Al5SeS4 (Immm)

Al5SeS4 was modelled from Sc5SeS4 (Immm) by replacing Sc by Al.

The DFT code relaxed the cell in r2SCAN, with the DFT code's soft PAW datasets, plane waves to 500 eV, Gaussian smearing of 0.1 eV. A copy was also relaxed with PBEsol and the machine-learned potential PET-OMAD-S.

Computing times, on virtual CPUs of a shared AMD EPYC server
Method | k-points | One run
r2SCAN | 8×8×8 | 73 s on 1 CPU
PBEsol | 8×8×8 | 39 s on 1 CPU
r2SCAN+SOC | 8×8×8 | 83 s on 2 CPUs
HSE06 | 8×8×8 | 1.7 min on 8 CPUs
PET-OMAD-S | n/a | under 1 s on 1 CPU
One run is the wall time to compute the 10-atom cell from scratch, at fixed geometry with those k-points, plus any analysis of its bands, orbitals and charges, which differs between methods.

r2SCAN: This metal's shear constants change too much with the k-mesh or smearing to give. The formation energy's elemental references include the S8 molecule. The density of states is a broadened average over interpolated bands, and can be 20% or more from the value at the Fermi level itself.

{"space_group": "Immm (No. 71)", "abc_angstrom": [3.647, 5.221, 18.668], "angles": [90, 90, 90], "sites": [["S", "4j", 0.5, 0, 0.105], ["S", "4j", 0, 0.5, 0.2008], ["Al", "2a", 0, 0, 0], ["Al", "4i", 0, 0, 0.1984], ["Al", "4i", 0, 0, 0.394], ["Se", "2d", 0, 0.5, 0]]}

At 0 K, PBEsol finds no imaginary vibration at the zone centre.

Property | Method and value
Formation energy (eV/atom) | r2SCAN gives −0.528, PBEsol gives −0.558, PET-OMAD-S gives −0.568
Volume per atom (Å³) | r2SCAN gives 17.78, PBEsol gives 17.40, PET-OMAD-S gives 17.15
Bulk modulus (GPa) | r2SCAN gives 69, PBEsol gives 74, PET-OMAD-S gives 68
Density of states at E_F (states/eV per atom) | r2SCAN gives 0.40, PBEsol gives 0.42
Highest phonon at Γ (cm⁻¹) | PBEsol gives 289, PET-OMAD-S gives 282

It has no band gap in r2SCAN. It has none in HSE06 either.